Relaxed structures: Ni2Cu7

One point defect at a time was put into Ni2Cu7: Ni vacancy; Ni-on-Cu antisite (next to 6 Cu and 6 Ni); Cu vacancy (next to 10 Cu and 2 Ni). The perfect cell has 27 atoms. Its lattice was held, and the atoms relaxed.

A neutral Ni vacancy in Ni2Cu7 (P-31m), 27-atom cell, relaxed in r2SCAN:
{"group": "R32", "cell": {"a": 7.518, "c": 18.453}, "sites": [["Cu", "9d", 0, 0.6718, 0], ["Cu", "18f", 0.1076, 0.2202, 0.8911], ["Cu", "18f", 0.1096, 0.888, 0.2222], ["Cu", "18f", 0.1106, 0.2225, 0.5566], ["Ni", "6c", 0, 0, 0.3331], ["Ni", "9d", 0, 0.339, 0]]}

A neutral Ni vacancy in Ni2Cu7 (P-31m), 27-atom cell, relaxed in PBEsol:
{"group": "R32", "cell": {"a": 7.494, "c": 18.394}, "sites": [["Cu", "9e", 0, 0.6717, 0.5], ["Cu", "18f", 0.1078, 0.2201, 0.391], ["Cu", "18f", 0.1097, 0.8881, 0.7222], ["Cu", "18f", 0.1107, 0.2225, 0.0566], ["Ni", "6c", 0, 0, 0.1669], ["Ni", "9e", 0, 0.3384, 0.5]]}

A neutral Ni vacancy in Ni2Cu7 (P-31m), 27-atom cell, relaxed in r2SCAN+rVV10:
{"group": "R32", "cell": {"a": 7.488, "c": 18.38}, "sites": [["Cu", "9d", 0, 0.672, 0], ["Cu", "18f", 0.1077, 0.22, 0.8911], ["Cu", "18f", 0.1096, 0.888, 0.2222], ["Cu", "18f", 0.1107, 0.2225, 0.5566], ["Ni", "6c", 0, 0, 0.3331], ["Ni", "9d", 0, 0.3386, 0]]}

A neutral Ni-on-Cu antisite (next to 6 Cu and 6 Ni) in Ni2Cu7 (P-31m), 27-atom cell, relaxed in r2SCAN:
{"group": "R-3m", "cell": {"a": 7.518, "c": 18.453}, "sites": [["Cu", "6c", 0, 0, 0.3335], ["Cu", "18h", 0.1102, 0.5551, 0.8899], ["Cu", "18h", 0.1105, 0.5552, 0.2228], ["Cu", "18h", 0.1111, 0.2221, 0.8897], ["Ni", "3a", 0, 0, 0], ["Ni", "18f", 0, 0.3311, 0]]}

A neutral Ni-on-Cu antisite (next to 6 Cu and 6 Ni) in Ni2Cu7 (P-31m), 27-atom cell, relaxed in PBEsol:
{"group": "R-3m", "cell": {"a": 7.494, "c": 18.394}, "sites": [["Cu", "6c", 0, 0, 0.3335], ["Cu", "18h", 0.1103, 0.5551, 0.8898], ["Cu", "18h", 0.1105, 0.5553, 0.2227], ["Cu", "18h", 0.1111, 0.2222, 0.8897], ["Ni", "3a", 0, 0, 0], ["Ni", "18f", 0, 0.3313, 0]]}

A neutral Ni-on-Cu antisite (next to 6 Cu and 6 Ni) in Ni2Cu7 (P-31m), 27-atom cell, relaxed in r2SCAN+rVV10:
{"group": "R-3m", "cell": {"a": 7.488, "c": 18.38}, "sites": [["Cu", "6c", 0, 0, 0.3335], ["Cu", "18h", 0.1103, 0.5551, 0.8898], ["Cu", "18h", 0.1105, 0.5553, 0.2227], ["Cu", "18h", 0.1111, 0.2221, 0.8897], ["Ni", "3a", 0, 0, 0], ["Ni", "18f", 0, 0.3312, 0]]}

A neutral Cu vacancy (next to 10 Cu and 2 Ni) in Ni2Cu7 (P-31m), 27-atom cell, relaxed in r2SCAN:
26
Lattice="6.5111 3.7592 0 0 -7.5184 0 -4.3408 0 -6.1511" pbc="T T T"
Ni -4.335 -5.019 -6.147
Cu -2.169 -3.759 -6.148
Ni -4.335 -2.499 -6.147
Ni 0.007 -2.505 -6.15
Ni -2.172 -1.242 -6.144
Cu -4.315 0 -6.122
Cu -0.003 0 -6.15
Ni -2.172 1.242 -6.144
Ni 0.007 2.505 -6.15
Cu -2.898 -5.052 -4.117
Cu -0.722 -3.759 -4.11
Cu -2.898 -2.467 -4.117
Cu 1.462 -2.514 -4.11
Cu -0.755 -1.24 -4.113
Cu 1.451 0 -4.116
Cu -0.755 1.24 -4.113
Cu 1.462 2.514 -4.11
Cu 0.723 -6.263 -2.042
Cu 2.899 -5.01 -2.047
Cu 0.721 -3.759 -2.038
Cu 5.048 -3.759 -2.05
Cu 2.899 -2.508 -2.047
Cu 0.723 -1.256 -2.042
Cu 5.063 -1.263 -2.043
Cu 2.892 0 -2.049
Cu 5.063 1.263 -2.043

A neutral Cu vacancy (next to 10 Cu and 2 Ni) in Ni2Cu7 (P-31m), 27-atom cell, relaxed in PBEsol:
26
Lattice="6.4902 3.7471 0 0 -7.4943 0 -4.3268 0 -6.1313" pbc="T T T"
Ni -4.321 -5.003 -6.127
Cu -2.162 -3.747 -6.128
Ni -4.321 -2.491 -6.127
Ni 0.006 -2.496 -6.13
Ni -2.166 -1.238 -6.124
Cu -4.301 0 -6.102
Cu -0.003 0 -6.13
Ni -2.166 1.238 -6.124
Ni 0.006 2.496 -6.13
Cu -2.889 -5.036 -4.103
Cu -0.72 -3.747 -4.097
Cu -2.889 -2.459 -4.103
Cu 1.458 -2.506 -4.096
Cu -0.752 -1.236 -4.1
Cu 1.446 0 -4.102
Cu -0.752 1.236 -4.1
Cu 1.458 2.506 -4.096
Cu 0.72 -6.243 -2.035
Cu 2.889 -4.993 -2.042
Cu 0.719 -3.747 -2.032
Cu 5.031 -3.747 -2.045
Cu 2.889 -2.501 -2.042
Cu 0.72 -1.252 -2.035
Cu 5.047 -1.259 -2.036
Cu 2.883 0 -2.042
Cu 5.047 1.259 -2.036

A neutral Cu vacancy (next to 10 Cu and 2 Ni) in Ni2Cu7 (P-31m), 27-atom cell, relaxed in r2SCAN+rVV10:
26
Lattice="6.4847 3.7439 0 0 -7.4879 0 -4.3231 0 -6.1268" pbc="T T T"
Ni -4.318 -4.998 -6.123
Cu -2.16 -3.744 -6.124
Ni -4.318 -2.49 -6.123
Ni 0.006 -2.494 -6.125
Ni -2.164 -1.236 -6.119
Cu -4.297 0 -6.097
Cu -0.003 0 -6.125
Ni -2.164 1.236 -6.119
Ni 0.006 2.494 -6.125
Cu -2.886 -5.032 -4.1
Cu -0.719 -3.744 -4.094
Cu -2.886 -2.456 -4.1
Cu 1.457 -2.505 -4.093
Cu -0.753 -1.235 -4.096
Cu 1.445 0 -4.099
Cu -0.753 1.235 -4.096
Cu 1.457 2.505 -4.093
Cu 0.72 -6.238 -2.034
Cu 2.887 -4.988 -2.041
Cu 0.719 -3.744 -2.031
Cu 5.027 -3.744 -2.044
Cu 2.887 -2.499 -2.041
Cu 0.72 -1.25 -2.034
Cu 5.043 -1.257 -2.035
Cu 2.881 0 -2.041
Cu 5.043 1.257 -2.035
